Relaxed structures: GaAlBP3

In GaAlBP3, one B atom in 6 (site 1 of 2) was replaced by Be, Zn or Ge. All runs used one cell of 36 atoms, in which the atoms and the lattice relaxed.

GaAlBP3 (P3m1), relaxed in r2SCAN:
{"group": "P3m1", "cell": {"a": 3.633, "c": 18.326}, "sites": [["Al", "1c", "2/3", "1/3", 0.3174], ["Al", "1c", "2/3", "1/3", 0.6729], ["B", "1a", 0, 0, 0.1579], ["B", "1c", "2/3", "1/3", 0.014], ["Ga", "1a", 0, 0, 0.4954], ["Ga", "1a", 0, 0, 0.8513], ["P", "1a", 0, 0, 0.2664], ["P", "1a", 0, 0, 0.6228], ["P", "1a", 0, 0, 0.9799], ["P", "1c", "2/3", "1/3", 0.1228], ["P", "1c", "2/3", "1/3", 0.4458], ["P", "1c", "2/3", "1/3", 0.8015]]}

GaAlBP3 (P3m1), relaxed in PBEsol:
{"group": "P3m1", "cell": {"a": 3.613, "c": 18.31}, "sites": [["Al", "1c", "2/3", "1/3", 0.3264], ["Al", "1c", "2/3", "1/3", 0.683], ["B", "1a", 0, 0, 0.8432], ["B", "1c", "2/3", "1/3", 0.986], ["Ga", "1a", 0, 0, 0.1475], ["Ga", "1a", 0, 0, 0.5046], ["P", "1a", 0, 0, 0.019], ["P", "1a", 0, 0, 0.3774], ["P", "1a", 0, 0, 0.735], ["P", "1c", "2/3", "1/3", 0.1979], ["P", "1c", "2/3", "1/3", 0.5547], ["P", "1c", "2/3", "1/3", 0.8773]]}

GaAlBP3 (P3m1), relaxed in r2SCAN+rVV10:
{"group": "P3m1", "cell": {"a": 3.623, "c": 18.302}, "sites": [["Al", "1c", "2/3", "1/3", 0.3269], ["Al", "1c", "2/3", "1/3", 0.6825], ["B", "1a", 0, 0, 0.8423], ["B", "1c", "2/3", "1/3", 0.9861], ["Ga", "1a", 0, 0, 0.1485], ["Ga", "1a", 0, 0, 0.5045], ["P", "1a", 0, 0, 0.0201], ["P", "1a", 0, 0, 0.3772], ["P", "1a", 0, 0, 0.7337], ["P", "1c", "2/3", "1/3", 0.1984], ["P", "1c", "2/3", "1/3", 0.5543], ["P", "1c", "2/3", "1/3", 0.8773]]}

GaAlBP3 (P3m1), relaxed in HSE06:
{"group": "P3m1", "cell": {"a": 3.627, "c": 18.328}, "sites": [["Al", "1c", "2/3", "1/3", 0.3268], ["Al", "1c", "2/3", "1/3", 0.6832], ["B", "1a", 0, 0, 0.8426], ["B", "1c", "2/3", "1/3", 0.9857], ["Ga", "1a", 0, 0, 0.1481], ["Ga", "1a", 0, 0, 0.5047], ["P", "1a", 0, 0, 0.0192], ["P", "1a", 0, 0, 0.3771], ["P", "1a", 0, 0, 0.7343], ["P", "1c", "2/3", "1/3", 0.1984], ["P", "1c", "2/3", "1/3", 0.5549], ["P", "1c", "2/3", "1/3", 0.877]]}

Be substituting for B (site 1 of 2) in GaAlBP3 (P3m1), 1 in 6, relaxed in r2SCAN:
{"group": "P31m", "cell": {"a": 6.317, "c": 18.385}, "sites": [["Al", "3c", 0, 0.331, 0.673], ["Al", "3c", 0, 0.3356, 0.3181], ["B", "2b", "1/3", "2/3", 0.1557], ["B", "3c", 0, 0.3451, 0.0142], ["Be", "1a", 0, 0, 0.1568], ["Ga", "1a", 0, 0, 0.4935], ["Ga", "1a", 0, 0, 0.8538], ["Ga", "2b", "1/3", "2/3", 0.4971], ["Ga", "2b", "1/3", "2/3", 0.8507], ["P", "1a", 0, 0, 0.272], ["P", "1a", 0, 0, 0.6213], ["P", "1a", 0, 0, 0.9815], ["P", "2b", "1/3", "2/3", 0.2644], ["P", "2b", "1/3", "2/3", 0.6241], ["P", "2b", "1/3", "2/3", 0.9783], ["P", "3c", 0, 0.3312, 0.8011], ["P", "3c", 0, 0.337, 0.4466], ["P", "3c", 0, 0.3561, 0.1218]]}

Be substituting for B (site 1 of 2) in GaAlBP3 (P3m1), 1 in 6, relaxed in PBEsol:
{"group": "P31m", "cell": {"a": 6.276, "c": 18.382}, "sites": [["Al", "3c", 0, 0.6638, 0.6824], ["Al", "3c", 0, 0.67, 0.3261], ["B", "2b", "1/3", "2/3", 0.8456], ["B", "3c", 0, 0.6566, 0.9858], ["Be", "1a", 0, 0, 0.8446], ["Ga", "1a", 0, 0, 0.1444], ["Ga", "1a", 0, 0, 0.5073], ["Ga", "2b", "1/3", "2/3", 0.1478], ["Ga", "2b", "1/3", "2/3", 0.5025], ["P", "1a", 0, 0, 0.0169], ["P", "1a", 0, 0, 0.3798], ["P", "1a", 0, 0, 0.7295], ["P", "2b", "1/3", "2/3", 0.0205], ["P", "2b", "1/3", "2/3", 0.3759], ["P", "2b", "1/3", "2/3", 0.7374], ["P", "3c", 0, 0.6441, 0.8781], ["P", "3c", 0, 0.6622, 0.554], ["P", "3c", 0, 0.6693, 0.1983]]}

Be substituting for B (site 1 of 2) in GaAlBP3 (P3m1), 1 in 6, relaxed in r2SCAN+rVV10:
{"group": "P31m", "cell": {"a": 6.3, "c": 18.363}, "sites": [["Al", "3c", 0, 0.3308, 0.3268], ["Al", "3c", 0, 0.3358, 0.6818], ["B", "2b", "1/3", "2/3", 0.8445], ["B", "3c", 0, 0.3446, 0.986], ["Be", "1a", 0, 0, 0.8434], ["Ga", "1a", 0, 0, 0.146], ["Ga", "1a", 0, 0, 0.5065], ["Ga", "2b", "1/3", "2/3", 0.1492], ["Ga", "2b", "1/3", "2/3", 0.5026], ["P", "1a", 0, 0, 0.0184], ["P", "1a", 0, 0, 0.3789], ["P", "1a", 0, 0, 0.7282], ["P", "2b", "1/3", "2/3", 0.0217], ["P", "2b", "1/3", "2/3", 0.3759], ["P", "2b", "1/3", "2/3", 0.7358], ["P", "3c", 0, 0.3311, 0.1988], ["P", "3c", 0, 0.3371, 0.5534], ["P", "3c", 0, 0.3558, 0.8782]]}

Be substituting for B (site 1 of 2) in GaAlBP3 (P3m1), 1 in 6, relaxed in HSE06:
{"group": "P31m", "cell": {"a": 6.306, "c": 18.389}, "sites": [["Al", "3c", 0, 0.6642, 0.3176], ["Al", "3c", 0, 0.6693, 0.6733], ["B", "2b", "1/3", "2/3", 0.1552], ["B", "3c", 0, 0.656, 0.0143], ["Be", "1a", 0, 0, 0.1564], ["Ga", "1a", 0, 0, 0.4931], ["Ga", "1a", 0, 0, 0.8545], ["Ga", "2b", "1/3", "2/3", 0.4972], ["Ga", "2b", "1/3", "2/3", 0.8513], ["P", "1a", 0, 0, 0.2713], ["P", "1a", 0, 0, 0.6212], ["P", "1a", 0, 0, 0.9826], ["P", "2b", "1/3", "2/3", 0.2635], ["P", "2b", "1/3", "2/3", 0.6243], ["P", "2b", "1/3", "2/3", 0.9792], ["P", "3c", 0, 0.6439, 0.122], ["P", "3c", 0, 0.6627, 0.446], ["P", "3c", 0, 0.669, 0.8012]]}

Zn substituting for B (site 1 of 2) in GaAlBP3 (P3m1), 1 in 6, relaxed in r2SCAN:
{"group": "P31m", "cell": {"a": 6.347, "c": 18.424}, "sites": [["Al", "3c", 0, 0.6593, 0.3192], ["Al", "3c", 0, 0.6705, 0.6728], ["B", "2b", "1/3", "2/3", 0.1553], ["B", "3c", 0, 0.6484, 0.0131], ["Ga", "1a", 0, 0, 0.4922], ["Ga", "1a", 0, 0, 0.8537], ["Ga", "2b", "1/3", "2/3", 0.4986], ["Ga", "2b", "1/3", "2/3", 0.8491], ["P", "1a", 0, 0, 0.2808], ["P", "1a", 0, 0, 0.6205], ["P", "1a", 0, 0, 0.9813], ["P", "2b", "1/3", "2/3", 0.2641], ["P", "2b", "1/3", "2/3", 0.6253], ["P", "2b", "1/3", "2/3", 0.9766], ["P", "3c", 0, 0.6286, 0.1202], ["P", "3c", 0, 0.6602, 0.4478], ["P", "3c", 0, 0.6699, 0.8008], ["Zn", "1a", 0, 0, 0.1559]]}

Zn substituting for B (site 1 of 2) in GaAlBP3 (P3m1), 1 in 6, relaxed in PBEsol:
{"group": "P31m", "cell": {"a": 6.305, "c": 18.419}, "sites": [["Al", "3c", 0, 0.6574, 0.3186], ["Al", "3c", 0, 0.6723, 0.6737], ["B", "2b", "1/3", "2/3", 0.1539], ["B", "3c", 0, 0.6515, 0.013], ["Ga", "1a", 0, 0, 0.4908], ["Ga", "1a", 0, 0, 0.8556], ["Ga", "2b", "1/3", "2/3", 0.4993], ["Ga", "2b", "1/3", "2/3", 0.8504], ["P", "1a", 0, 0, 0.2802], ["P", "1a", 0, 0, 0.6189], ["P", "1a", 0, 0, 0.983], ["P", "2b", "1/3", "2/3", 0.2621], ["P", "2b", "1/3", "2/3", 0.6255], ["P", "2b", "1/3", "2/3", 0.9777], ["P", "3c", 0, 0.629, 0.1202], ["P", "3c", 0, 0.6587, 0.4471], ["P", "3c", 0, 0.6707, 0.8014], ["Zn", "1a", 0, 0, 0.1555]]}

Zn substituting for B (site 1 of 2) in GaAlBP3 (P3m1), 1 in 6, relaxed in r2SCAN+rVV10:
{"group": "P31m", "cell": {"a": 6.329, "c": 18.399}, "sites": [["Al", "3c", 0, 0.659, 0.3193], ["Al", "3c", 0, 0.6708, 0.673], ["B", "2b", "1/3", "2/3", 0.1551], ["B", "3c", 0, 0.6493, 0.0129], ["Ga", "1a", 0, 0, 0.4921], ["Ga", "1a", 0, 0, 0.8539], ["Ga", "2b", "1/3", "2/3", 0.4989], ["Ga", "2b", "1/3", "2/3", 0.8491], ["P", "1a", 0, 0, 0.2806], ["P", "1a", 0, 0, 0.6202], ["P", "1a", 0, 0, 0.9814], ["P", "2b", "1/3", "2/3", 0.2639], ["P", "2b", "1/3", "2/3", 0.6254], ["P", "2b", "1/3", "2/3", 0.9765], ["P", "3c", 0, 0.629, 0.1201], ["P", "3c", 0, 0.66, 0.4477], ["P", "3c", 0, 0.6701, 0.8009], ["Zn", "1a", 0, 0, 0.1559]]}

Zn substituting for B (site 1 of 2) in GaAlBP3 (P3m1), 1 in 6, relaxed in HSE06:
{"group": "P31m", "cell": {"a": 6.341, "c": 18.429}, "sites": [["Al", "3c", 0, 0.6584, 0.3188], ["Al", "3c", 0, 0.6712, 0.6731], ["B", "2b", "1/3", "2/3", 0.1548], ["B", "3c", 0, 0.6493, 0.0132], ["Ga", "1a", 0, 0, 0.4914], ["Ga", "1a", 0, 0, 0.8543], ["Ga", "2b", "1/3", "2/3", 0.4989], ["Ga", "2b", "1/3", "2/3", 0.8494], ["P", "1a", 0, 0, 0.2813], ["P", "1a", 0, 0, 0.6202], ["P", "1a", 0, 0, 0.9823], ["P", "2b", "1/3", "2/3", 0.2633], ["P", "2b", "1/3", "2/3", 0.6257], ["P", "2b", "1/3", "2/3", 0.9772], ["P", "3c", 0, 0.6266, 0.1202], ["P", "3c", 0, 0.6595, 0.4473], ["P", "3c", 0, 0.6702, 0.8009], ["Zn", "1a", 0, 0, 0.156]]}

Ge substituting for B (site 1 of 2) in GaAlBP3 (P3m1), 1 in 6, relaxed in r2SCAN:
{"group": "P31m", "cell": {"a": 6.381, "c": 18.287}, "sites": [["Al", "3c", 0, 0.6591, 0.6811], ["Al", "3c", 0, 0.6699, 0.327], ["B", "2b", "1/3", "2/3", 0.8435], ["B", "3c", 0, 0.6378, 0.9882], ["Ga", "1a", 0, 0, 0.1447], ["Ga", "1a", 0, 0, 0.5067], ["Ga", "2b", "1/3", "2/3", 0.152], ["Ga", "2b", "1/3", "2/3", 0.5023], ["Ge", "1a", 0, 0, 0.8505], ["P", "1a", 0, 0, 0.0147], ["P", "1a", 0, 0, 0.3781], ["P", "1a", 0, 0, 0.7216], ["P", "2b", "1/3", "2/3", 0.0232], ["P", "2b", "1/3", "2/3", 0.3744], ["P", "2b", "1/3", "2/3", 0.7339], ["P", "3c", 0, 0.6129, 0.8807], ["P", "3c", 0, 0.6627, 0.5521], ["P", "3c", 0, 0.671, 0.198]]}

Ge substituting for B (site 1 of 2) in GaAlBP3 (P3m1), 1 in 6, relaxed in PBEsol:
{"group": "P31m", "cell": {"a": 6.352, "c": 18.248}, "sites": [["Al", "3c", 0, 0.6588, 0.6819], ["Al", "3c", 0, 0.671, 0.3262], ["B", "2b", "1/3", "2/3", 0.8446], ["B", "3c", 0, 0.638, 0.9882], ["Ga", "1a", 0, 0, 0.142], ["Ga", "1a", 0, 0, 0.5077], ["Ga", "2b", "1/3", "2/3", 0.1508], ["Ga", "2b", "1/3", "2/3", 0.502], ["Ge", "1a", 0, 0, 0.8527], ["P", "1a", 0, 0, 0.0121], ["P", "1a", 0, 0, 0.3792], ["P", "1a", 0, 0, 0.7228], ["P", "2b", "1/3", "2/3", 0.0221], ["P", "2b", "1/3", "2/3", 0.3742], ["P", "2b", "1/3", "2/3", 0.7355], ["P", "3c", 0, 0.61, 0.881], ["P", "3c", 0, 0.6617, 0.5527], ["P", "3c", 0, 0.6723, 0.1971]]}

Ge substituting for B (site 1 of 2) in GaAlBP3 (P3m1), 1 in 6, relaxed in r2SCAN+rVV10:
{"group": "P31m", "cell": {"a": 6.366, "c": 18.257}, "sites": [["Al", "3c", 0, 0.659, 0.319], ["Al", "3c", 0, 0.6701, 0.6731], ["B", "2b", "1/3", "2/3", 0.1564], ["B", "3c", 0, 0.6385, 0.0116], ["Ga", "1a", 0, 0, 0.4933], ["Ga", "1a", 0, 0, 0.8556], ["Ga", "2b", "1/3", "2/3", 0.4979], ["Ga", "2b", "1/3", "2/3", 0.848], ["Ge", "1a", 0, 0, 0.1494], ["P", "1a", 0, 0, 0.2783], ["P", "1a", 0, 0, 0.6217], ["P", "1a", 0, 0, 0.9855], ["P", "2b", "1/3", "2/3", 0.266], ["P", "2b", "1/3", "2/3", 0.6256], ["P", "2b", "1/3", "2/3", 0.9767], ["P", "3c", 0, 0.6129, 0.1193], ["P", "3c", 0, 0.6626, 0.4479], ["P", "3c", 0, 0.6712, 0.8021]]}
